Relaxed structures: InGaAs2

The crystal structure of InGaAs2 was changed from Amm2 to R3m or P-4m2. The composition was held, and the atoms and the lattice relaxed within each structure's symmetry.

InGaAs2 (Amm2), relaxed in PBE:
{"group": "Amm2", "cell": {"a": 4.213, "b": 16.882, "c": 11.948}, "sites": [["As", "2a", 0, 0, 0.2536], ["As", "2a", 0, 0, 0.7271], ["As", "4d", 0, 0.2442, 0.7588], ["As", "4e", 0.5, 0.1275, 0.9929], ["As", "4e", 0.5, 0.1344, 0.5064], ["Ga", "4d", 0, 0.1297, 0.6242], ["Ga", "4e", 0.5, 0.2483, 0.8763], ["In", "2b", 0.5, 0, 0.3869], ["In", "2b", 0.5, 0, 0.8621], ["In", "4d", 0, 0.1287, 0.1265]]}

InGaAs2 (Amm2), relaxed in r2SCAN+rVV10:
{"group": "Amm2", "cell": {"a": 4.139, "b": 16.585, "c": 11.741}, "sites": [["As", "2a", 0, 0, 0.2543], ["As", "2a", 0, 0, 0.7257], ["As", "4d", 0, 0.2441, 0.7592], ["As", "4e", 0.5, 0.1274, 0.9927], ["As", "4e", 0.5, 0.135, 0.5067], ["Ga", "4d", 0, 0.13, 0.624], ["Ga", "4e", 0.5, 0.2482, 0.8762], ["In", "2b", 0.5, 0, 0.3881], ["In", "2b", 0.5, 0, 0.8613], ["In", "4d", 0, 0.1286, 0.1267]]}

InGaAs2 (R3m), relaxed in PBE:
{"group": "R3m", "cell": {"a": 4.22, "c": 20.736}, "sites": [["As", "3a", 0, 0, 0.5045], ["As", "3a", 0, 0, 0.9949], ["Ga", "3a", 0, 0, 0.8751], ["In", "3a", 0, 0, 0.3755]]}

InGaAs2 (R3m), relaxed in r2SCAN+rVV10:
{"group": "R3m", "cell": {"a": 4.146, "c": 20.399}, "sites": [["As", "3a", 0, 0, 0.0054], ["As", "3a", 0, 0, 0.4953], ["Ga", "3a", 0, 0, 0.1249], ["In", "3a", 0, 0, 0.6244]]}

InGaAs2 (P-4m2), relaxed in PBE:
{"group": "P-4m2", "cell": {"a": 4.21, "c": 5.997}, "sites": [["As", "2g", 0, 0.5, 0.2306], ["Ga", "1b", 0.5, 0.5, 0], ["In", "1d", 0, 0, 0.5]]}

InGaAs2 (P-4m2), relaxed in r2SCAN+rVV10:
{"group": "P-4m2", "cell": {"a": 4.135, "c": 5.899}, "sites": [["As", "2g", 0, 0.5, 0.2299], ["Ga", "1b", 0.5, 0.5, 0], ["In", "1d", 0, 0, 0.5]]}
